Tetragonal K2FeP2O7 from first principles

The starting structure is that of K2CuP2O7 (P21212), with Cu replaced by Fe.

VASP relaxed the atoms and the lattice in PBE+U, with PBE PAW potentials (O, P, K_sv, Fe_pv), a 520 eV cutoff, Gaussian smearing of 0.05 eV, U = 5.3 eV on Fe d and 3×3×4 k-points along the computed cell's own vectors. r2SCAN was run once at that geometry, with no U, from the same starting spins. The spins are collinear and spin–orbit coupling is left out, so no moment has an orbital part. An atom's moment is the part within a sphere round it, so the atoms' moments needn't add up to the cell's. In a test, such moments on V to Ni lay typically 0.2 to 0.4 μB from measured ordered moments. In a test, a search of spin orders like the one below ended with antiparallel spins for three in four known antiferromagnets, and with parallel ones for seven in eight ferromagnets.

Computing times, on virtual CPUs of a shared server
Method | k-points | Work | Runs | Total CPU time
PBE+U (VASP) | 3×3×4 | 1 cell of 24 atoms, relaxed | 4 | 59 min
r2SCAN (VASP) | 3×3×4 | 1 cell of 24 atoms, fixed geometry | 1 | 34 min
A total includes any relaxation, mostly from another method's geometry, and further runs for band edges, spin states, other properties or references, whose cells and meshes can differ.

The PBE+U formation energy is against the pure elements, each relaxed by the same method but with no U on Fe. It includes the fitted corrections of Wang et al. (2021) that the Materials Project uses: −0.687 eV for each O and −2.256 eV for each Fe. In a test on known compounds, such values lay typically 0.05 eV per atom from measured enthalpies, and over 0.18 in one case of ten. It doesn't show whether the crystal is stable against other compounds.

Property | Method and value
Net spin moment of the 24-atom cell | PBE+U gives 0.00 μB, r2SCAN gives 0.00 μB
Formation energy | PBE+U gives −2.575 eV/atom
Volume | PBE+U gives 15.80 Å³ per atom

In PBE+U the state given has antiparallel spins that cancel, and a gap at the computed k-points. Its spins started with sizes of 5 μB on Fe. The crystal was first relaxed from a start with parallel spins, and one other pattern of signs was then tried at that geometry. That lay 2 meV per atom of Fe below the first state, so it was relaxed in its turn and is the one given. The first had parallel spins, with a net moment of 8.00 μB for this cell. So small a difference leaves the true order open. The relaxation kept the symmetry of the atoms and their starting spins. Any distortions of under 0.02 Å were then averaged out. The crystal started in the space group P21212 and ended in P-421m. That change may belong to this one state at 0 K, and need not be seen in a sample.

The crystal is tetragonal (P-421m). Its 24-atom cell in JSON:
{"lattice_angstrom": [[8.2043, 0.0, 0.0], [0.0, 8.2043, 0.0], [0.0, 0.0, 5.633]], "species": ["O", "O", "O", "O", "O", "O", "O", "O", "O", "O", "O", "O", "O", "O", "P", "P", "P", "P", "K", "K", "K", "K", "Fe", "Fe"], "fractional": [[0.0, 0.5, 0.638], [0.5, 0.0, 0.362], [0.7072, 0.4238, 0.6616], [0.2072, 0.0762, 0.3384], [0.2928, 0.5762, 0.6616], [0.7928, 0.9238, 0.3384], [0.4238, 0.2928, 0.3384], [0.9238, 0.2072, 0.6616], [0.5762, 0.7072, 0.3384], [0.0762, 0.7928, 0.6616], [0.1358, 0.6358, 0.2722], [0.6358, 0.8642, 0.7278], [0.8642, 0.3642, 0.2722], [0.3642, 0.1358, 0.7278], [0.1334, 0.6334, 0.5401], [0.6334, 0.8666, 0.4599], [0.8666, 0.3666, 0.5401], [0.3666, 0.1334, 0.4599], [0.834, 0.666, 0.011], [0.334, 0.834, 0.989], [0.166, 0.334, 0.011], [0.666, 0.166, 0.989], [0.5, 0.5, 0.5], [0.0, 0.0, 0.5]]}

Spin moments in μB, in the same order of atoms:
PBE+U: 0.00 0.00 0.02 −0.02 0.02 −0.02 0.02 −0.02 0.02 −0.02 0.00 0.00 0.00 0.00 0.00 0.00 0.00 0.00 0.00 0.00 0.00 0.00 3.74 −3.74
r2SCAN: 0.00 0.00 0.04 −0.04 0.04 −0.04 0.04 −0.04 0.04 −0.04 0.00 0.00 0.00 0.00 0.00 0.00 0.00 0.00 0.00 0.00 0.00 0.00 3.63 −3.63